Sr2Co3Ag4 (Fmmm)

This crystal was modelled from Sr2Pd3Ag4 (Fmmm) by replacing Pd by Co.

The geometry is from PBEsol (our DFT code, 420 eV cutoff) under symmetry constraints. Values from the hybrid HSE06 (our DFT code) and the machine-learned potential MACE-MPA-0 follow a separate relaxation.

Computing times, on virtual CPUs of a shared AMD EPYC server
Method | k-points | One run
PBEsol (our DFT code) | 7×7×7 | 1.7 min on 1 CPU
r2SCAN (VASP) | 7×7×7 | not given
MS-B86bl (VASP) | 7×7×7 | not given
HSE12 (our DFT code) | 7×7×7 | 92 s on 16 CPUs
HSE06 (our DFT code) | 7×7×7 | 1.9 min on 16 CPUs
MACE-MPA-0 | n/a | under 1 s on 1 CPU
PBEsol+DMFT (w2dynamics) | 8×8×8 | not given
One run is the wall time to compute the 9-atom cell from scratch, at fixed geometry with those k-points, plus any analysis of its bands, orbitals and charges, which differs between methods. DMFT's k-points and times are for primitive cells, which can have fewer atoms, and one run covers its bands and all the iterations of its loop.

A machine-learned potential finds that this structure, once disturbed, distorts and gains at least 24 meV per atom. HSE06 tends to make a metal's bands too wide and its moments too large, so a GGA is often nearer to measurement. The density of states is a broadened average over interpolated bands, and can be 20% or more from the value at the Fermi level itself. Bulk Sr2Co3Ag4 was computed with parallel spins. At its relaxed geometry under PBEsol, the lower of two antiparallel starts ends about 15 meV per magnetic atom lower, so the moment, gap and stability given are not the ground state's.

The crystal is orthorhombic (Fmmm). Its primitive cell in extended XYZ format, in Å:
9
Lattice="0 4.5375 6.9185 2.5769 0 6.9185 2.5769 4.5375 0" pbc="T T T"
Sr 2.577 4.537 5.178
Sr 2.577 4.537 8.659
Co 0 0 0
Co 1.288 2.269 0
Co 1.288 2.269 6.919
Ag 2.577 1.549 9.188
Ag 2.577 7.526 4.649
Ag 2.577 7.526 9.188
Ag 2.577 1.549 4.649

Property | Method and value
Formation energy (eV/atom) | PBEsol gives 0.130, MACE-MPA-0 gives 0.111
Spin moment per atom (μB) | PBEsol gives 0.43, HSE06 gives 0.57
Volume per atom (Å³) | PBEsol gives 17.98, MACE-MPA-0 gives 19.45
Density of states at E_F (states/eV per atom) | PBEsol gives 0.73, HSE06 gives 0.28

It has no band gap in PBEsol, and the states at the Fermi level are mainly Co d. It has none in HSE12 or HSE06 either. Dynamical mean-field theory (PBEsol+DMFT in w2dynamics; U = 7.3 eV and J = 0.88 eV on Co d) describes the paramagnet at 600 K. Such results depend on U and J. The paramagnet is a metal whose quasiparticles are damped, so its mass enhancement is rough. It has a mass enhancement of 4.3 and unscreened d moments of up to 1.3 μB.

At 0 K, PBEsol finds no imaginary vibration at the zone centre, though MACE-MPA-0 finds it unstable against strain. In PBEsol it is unstable against its elements.